Computed properties of Au3Ga3S3Te2Se (P31m)

This crystal was modelled from InGaSSe (P3m1) by replacing 66.7% of the Se by Te in an ordered pattern, then replacing In by Tl, then replacing Tl by Au.

Structure relaxed by r2SCAN+D3(BJ) in our DFT code. Also run on that structure: mTASK (VASP). Relaxed separately: the hybrid HSE06+D3(BJ) (our DFT code) and rVV10 (our DFT code).

Computing times, on virtual CPUs of a shared AMD EPYC server
Method | k-points | One run
r2SCAN+D3(BJ) (our DFT code) | 5×5×4 | 97 s on 1 CPU
rVV10 (our DFT code) | 5×5×4 | 53 s on 1 CPU
r2SCAN (our DFT code) | 5×5×4 | 69 s on 1 CPU
mTASK (VASP) | 5×5×4 | not given
HSEsol+SOC (our DFT code) | 3×3×2 | 7.4 min on 6 CPUs
HSE06+D3(BJ) (our DFT code) | 5×5×4 | 1.9 min on 6 CPUs
One run is the wall time to compute the 12-atom cell from scratch, at fixed geometry with those k-points, plus any analysis of its bands, orbitals and charges, which differs between methods.

The formation energy's elemental references include the S8 molecule. HSE06+D3(BJ) (our DFT code): In tests on layered crystals, this functional made a layer's own lattice about 1% too small, and put the layers about 3% too close. HSE06+D3(BJ) tends to make a metal's bands too wide and its moments too large, so a GGA is often nearer to measurement. mTASK is a more strongly nonlocal form of the meta-GGA TASK, made for the gaps of low-dimensional materials. The density of states is a broadened average over interpolated bands, and can be 20% or more from the value at the Fermi level itself.

{"space_group": "P31m (No. 157)", "abc_angstrom": [6.468, 6.468, 7.96], "angles": [90, 90, 120], "sites": [["S", "3c", 0, 0.3429, 0.578], ["Ga", "3c", 0, 0.6709, 0.7031], ["Se", "1a", 0, 0, 0.2615], ["Te", "2b", 0.3333, 0.6667, 0.1182], ["Au", "3c", 0, 0.758, 0.0016]]}

Property | Method and value
Formation energy (eV/atom) | r2SCAN+D3(BJ) gives −0.304, HSE06+D3(BJ) gives −0.234, rVV10 gives −0.266
Volume per atom (Å³) | r2SCAN+D3(BJ) gives 24.03, HSE06+D3(BJ) gives 22.80, rVV10 gives 24.94
Bulk modulus (GPa) | rVV10 gives 34
Density of states within 0.4 eV of E_F (states/eV per atom) | r2SCAN+D3(BJ) gives 0.34, HSE06+D3(BJ) gives 0.30, rVV10 gives 0.41, mTASK gives 0.30
Shear modulus (GPa) | rVV10 gives 15
Highest phonon at Γ (cm⁻¹) | r2SCAN+D3(BJ) gives 316, rVV10 gives 289

It has no band gap in r2SCAN+D3(BJ). It has none in HSE06+D3(BJ) either.

At 0 K, r2SCAN+D3(BJ) finds no imaginary vibration at the zone centre.